Relaxed structures: Al2NP

The amount of Si in Al2NP was varied, by putting it in place of one P atom in cells of 36 and 16 atoms. In each cell the atoms and the lattice relaxed.

Si substituting for P in Al2NP (P3m1), 11.1% Si, spin-polarized, relaxed in PBEsol (GPAW):
{"group": "R3m", "cell": {"a": 10.302, "c": 17.632}, "sites": [["Al", "3a", 0, 0, 0.1468], ["Al", "3a", 0, 0, 0.4876], ["Al", "3a", 0, 0, 0.8195], ["Al", "9b", 0.1089, 0.5545, 0.6813], ["Al", "9b", 0.1101, 0.2203, 0.3544], ["Al", "9b", 0.1107, 0.5553, 0.3503], ["Al", "18c", 0.0003, 0.3323, 0.1532], ["N", "9b", 0.1083, 0.5541, 0.7891], ["N", "9b", 0.1093, 0.5547, 0.1284], ["N", "9b", 0.11, 0.555, 0.4586], ["P", "3a", 0, 0, 0.623], ["P", "3a", 0, 0, 0.955], ["P", "18c", 0.0016, 0.3373, 0.955], ["Si", "3a", 0, 0, 0.2827]]}

Si substituting for P in Al2NP (P3m1), 25% Si, relaxed in PBEsol (GPAW):
16
Lattice="-3.4049 0.0028 -5.9579 3.4049 0.0028 -5.9579 3.4049 -5.9179 0.003" pbc="T T T"
N 1.693 -4.905 -9.678
N 0 -1.991 -9.736
Al 0 0.003 -9.253
Al 1.687 -2.958 -9.161
Si 0 -0.05 -6.864
P 1.674 -2.949 -6.769
Al 3.405 -1.979 -5.69
Al 1.727 -4.912 -5.616
Al 5.083 -4.912 -5.616
Al 0 -1.983 -5.556
N 1.711 -4.908 -3.72
N 0 -1.988 -3.66
Al 3.405 -5.904 -3.217
Al 1.718 -2.96 -3.203
P 3.405 -5.899 -0.795
P 1.731 -2.952 -0.811
